Relaxed structures: Ta5NbN3

In Ta5NbN3, one Ta atom in 20 (site 3 of 3) was replaced by Ti or Sb. All runs used one cell of 36 atoms, in which the atoms and the lattice relaxed.

Ta5NbN3 (R3), relaxed in r2SCAN:
{"group": "R3", "cell": {"a": 5.334, "c": 14.676}, "sites": [["N", "9b", 0.0055, 0.672, 0.3337], ["Nb", "3a", 0, 0, 0.9155], ["Ta", "3a", 0, 0, 0.2476], ["Ta", "3a", 0, 0, 0.5801], ["Ta", "9b", 0.0001, 0.3317, 0.0853]]}

Ta5NbN3 (R3), relaxed in PBEsol:
{"group": "R3", "cell": {"a": 5.333, "c": 14.493}, "sites": [["N", "9b", 0, 0.6623, 0.9998], ["Nb", "3a", 0, 0, 0.0836], ["Ta", "3a", 0, 0, 0.4189], ["Ta", "3a", 0, 0, 0.7516], ["Ta", "9b", 0.0015, 0.3348, 0.5822]]}

Ta5NbN3 (R3), relaxed in HSE06:
{"group": "R3", "cell": {"a": 5.329, "c": 14.593}, "sites": [["N", "9b", 0, 0.6614, 0.9998], ["Nb", "3a", 0, 0, 0.0833], ["Ta", "3a", 0, 0, 0.4195], ["Ta", "3a", 0, 0, 0.7518], ["Ta", "9b", 0.0001, 0.332, 0.9153]]}

Ta5NbN3 (R3), relaxed in HSE03:
{"group": "R3", "cell": {"a": 5.332, "c": 14.601}, "sites": [["N", "9b", 0.0051, 0.6717, 0.3335], ["Nb", "3a", 0, 0, 0.9166], ["Ta", "3a", 0, 0, 0.2482], ["Ta", "3a", 0, 0, 0.5806], ["Ta", "9b", 0.0014, 0.3347, 0.7513]]}

Ti substituting for Ta (site 3 of 3) in Ta5NbN3 (R3), 1 in 20, relaxed in r2SCAN:
{"group": "R3", "cell": {"a": 10.658, "c": 14.658}, "sites": [["N", "9b", 0.0022, 0.6671, 0.6662], ["N", "9b", 0.0025, 0.1666, 0.6665], ["N", "9b", 0.1637, 0.497, 0.6664], ["N", "9b", 0.1645, 0.0023, 0.334], ["Nb", "3a", 0, 0, 0.0847], ["Nb", "9b", 0.0007, 0.5002, 0.0847], ["Ta", "3a", 0, 0, 0.7524], ["Ta", "9b", 0, 0.5003, 0.4197], ["Ta", "9b", 0.0004, 0.8345, 0.9149], ["Ta", "9b", 0.0004, 0.8336, 0.2487], ["Ta", "9b", 0.0015, 0.3334, 0.2482], ["Ta", "9b", 0.1668, 0.3342, 0.0855], ["Ta", "9b", 0.1668, 0.6673, 0.2473], ["Ti", "3a", 0, 0, 0.4164]]}

Ti substituting for Ta (site 3 of 3) in Ta5NbN3 (R3), 1 in 20, relaxed in PBEsol:
{"group": "R3", "cell": {"a": 10.669, "c": 14.444}, "sites": [["N", "9b", 0.0001, 0.1692, 0.9998], ["N", "9b", 0.0016, 0.6669, 0.6663], ["N", "9b", 0.0019, 0.1666, 0.6666], ["N", "9b", 0.164, 0.0018, 0.3342], ["Nb", "3a", 0, 0, 0.0834], ["Nb", "9b", 0.0007, 0.5002, 0.0835], ["Ta", "3a", 0, 0, 0.7514], ["Ta", "9b", 0.0001, 0.5003, 0.4186], ["Ta", "9b", 0.0001, 0.3348, 0.9158], ["Ta", "9b", 0.0003, 0.8343, 0.9159], ["Ta", "9b", 0.0004, 0.8337, 0.2495], ["Ta", "9b", 0.1667, 0.6672, 0.2485], ["Ta", "9b", 0.1669, 0.3343, 0.0845], ["Ti", "3a", 0, 0, 0.4155]]}

Ti substituting for Ta (site 3 of 3) in Ta5NbN3 (R3), 1 in 20, relaxed in HSE06:
{"group": "R3", "cell": {"a": 10.647, "c": 14.571}, "sites": [["N", "9b", 0.002, 0.6671, 0.6663], ["N", "9b", 0.0022, 0.1665, 0.6666], ["N", "9b", 0.1638, 0.0021, 0.3342], ["N", "9b", 0.1638, 0.4971, 0.6664], ["Nb", "3a", 0, 0, 0.0835], ["Nb", "9b", 0.0007, 0.5002, 0.0836], ["Ta", "3a", 0, 0, 0.752], ["Ta", "9b", 0, 0.3348, 0.9155], ["Ta", "9b", 0.0001, 0.5004, 0.4193], ["Ta", "9b", 0.0001, 0.8343, 0.9155], ["Ta", "9b", 0.0004, 0.8336, 0.2491], ["Ta", "9b", 0.1667, 0.3342, 0.0849], ["Ta", "9b", 0.1668, 0.6669, 0.2478], ["Ti", "3a", 0, 0, 0.416]]}

Ti substituting for Ta (site 3 of 3) in Ta5NbN3 (R3), 1 in 20, relaxed in HSE03:
{"group": "R3", "cell": {"a": 10.654, "c": 14.578}, "sites": [["N", "9b", 0.0019, 0.6671, 0.6663], ["N", "9b", 0.0021, 0.1665, 0.6666], ["N", "9b", 0.1638, 0.0021, 0.3342], ["N", "9b", 0.1639, 0.4972, 0.6664], ["Nb", "3a", 0, 0, 0.0836], ["Nb", "9b", 0.0007, 0.5002, 0.0837], ["Ta", "3a", 0, 0, 0.752], ["Ta", "9b", 0, 0.3348, 0.9155], ["Ta", "9b", 0.0001, 0.5003, 0.4192], ["Ta", "9b", 0.0001, 0.8343, 0.9155], ["Ta", "9b", 0.0004, 0.8336, 0.2491], ["Ta", "9b", 0.1668, 0.3342, 0.0849], ["Ta", "9b", 0.1668, 0.667, 0.2479], ["Ti", "3a", 0, 0, 0.4159]]}

Sb substituting for Ta (site 3 of 3) in Ta5NbN3 (R3), 1 in 20, relaxed in r2SCAN:
{"group": "R3", "cell": {"a": 10.624, "c": 15.033}, "sites": [["N", "9b", 0.0018, 0.6593, 0.6667], ["N", "9b", 0.0036, 0.1686, 0.6712], ["N", "9b", 0.1575, 0.4885, 0.9865], ["N", "9b", 0.1636, 0.4957, 0.6661], ["Nb", "3a", 0, 0, 0.0828], ["Nb", "9b", 0.0061, 0.5021, 0.0822], ["Sb", "3a", 0, 0, 0.4555], ["Ta", "3a", 0, 0, 0.7545], ["Ta", "9b", 0.0029, 0.3435, 0.2427], ["Ta", "9b", 0.0036, 0.8367, 0.9141], ["Ta", "9b", 0.1609, 0.6704, 0.258], ["Ta", "9b", 0.164, 0.1635, 0.2454], ["Ta", "9b", 0.1642, 0.336, 0.0824], ["Ta", "9b", 0.1649, 0.8306, 0.7538]]}

Sb substituting for Ta (site 3 of 3) in Ta5NbN3 (R3), 1 in 20, relaxed in PBEsol:
{"group": "R3", "cell": {"a": 10.634, "c": 14.805}, "sites": [["N", "9b", 0.0011, 0.6594, 0.6669], ["N", "9b", 0.0034, 0.1684, 0.6708], ["N", "9b", 0.1593, 0.4906, 0.9879], ["N", "9b", 0.1638, 0.4959, 0.666], ["Nb", "3a", 0, 0, 0.0811], ["Nb", "9b", 0.0046, 0.5008, 0.0809], ["Sb", "3a", 0, 0, 0.4541], ["Ta", "3a", 0, 0, 0.7536], ["Ta", "9b", 0.0027, 0.3424, 0.2441], ["Ta", "9b", 0.0031, 0.8362, 0.9151], ["Ta", "9b", 0.1614, 0.6696, 0.2583], ["Ta", "9b", 0.1635, 0.3354, 0.0815], ["Ta", "9b", 0.1645, 0.8299, 0.7528], ["Ta", "9b", 0.1646, 0.1642, 0.246]]}

Sb substituting for Ta (site 3 of 3) in Ta5NbN3 (R3), 1 in 20, relaxed in HSE06:
{"group": "R3", "cell": {"a": 10.629, "c": 14.912}, "sites": [["N", "9b", 0.0021, 0.6596, 0.6667], ["N", "9b", 0.0038, 0.1691, 0.671], ["N", "9b", 0.1566, 0.4875, 0.9872], ["N", "9b", 0.1633, 0.4956, 0.6663], ["Nb", "3a", 0, 0, 0.0812], ["Nb", "9b", 0.0055, 0.5014, 0.0806], ["Sb", "3a", 0, 0, 0.4548], ["Ta", "3a", 0, 0, 0.7535], ["Ta", "9b", 0.0027, 0.3439, 0.2432], ["Ta", "9b", 0.0036, 0.8366, 0.9148], ["Ta", "9b", 0.1616, 0.6704, 0.2586], ["Ta", "9b", 0.1639, 0.1633, 0.2465], ["Ta", "9b", 0.1642, 0.3356, 0.082], ["Ta", "9b", 0.1647, 0.8302, 0.7533]]}

Sb substituting for Ta (site 3 of 3) in Ta5NbN3 (R3), 1 in 20, relaxed in HSE03:
{"group": "R3", "cell": {"a": 10.635, "c": 14.92}, "sites": [["N", "9b", 0.0019, 0.6595, 0.6667], ["N", "9b", 0.0037, 0.169, 0.671], ["N", "9b", 0.1568, 0.4878, 0.9872], ["N", "9b", 0.1635, 0.4958, 0.6662], ["Nb", "3a", 0, 0, 0.0814], ["Nb", "9b", 0.0054, 0.5014, 0.0808], ["Sb", "3a", 0, 0, 0.4548], ["Ta", "3a", 0, 0, 0.7536], ["Ta", "9b", 0.0026, 0.3437, 0.2433], ["Ta", "9b", 0.0036, 0.8365, 0.9148], ["Ta", "9b", 0.1615, 0.6703, 0.2585], ["Ta", "9b", 0.1639, 0.1633, 0.2465], ["Ta", "9b", 0.1641, 0.3356, 0.0819], ["Ta", "9b", 0.1647, 0.8302, 0.7532]]}
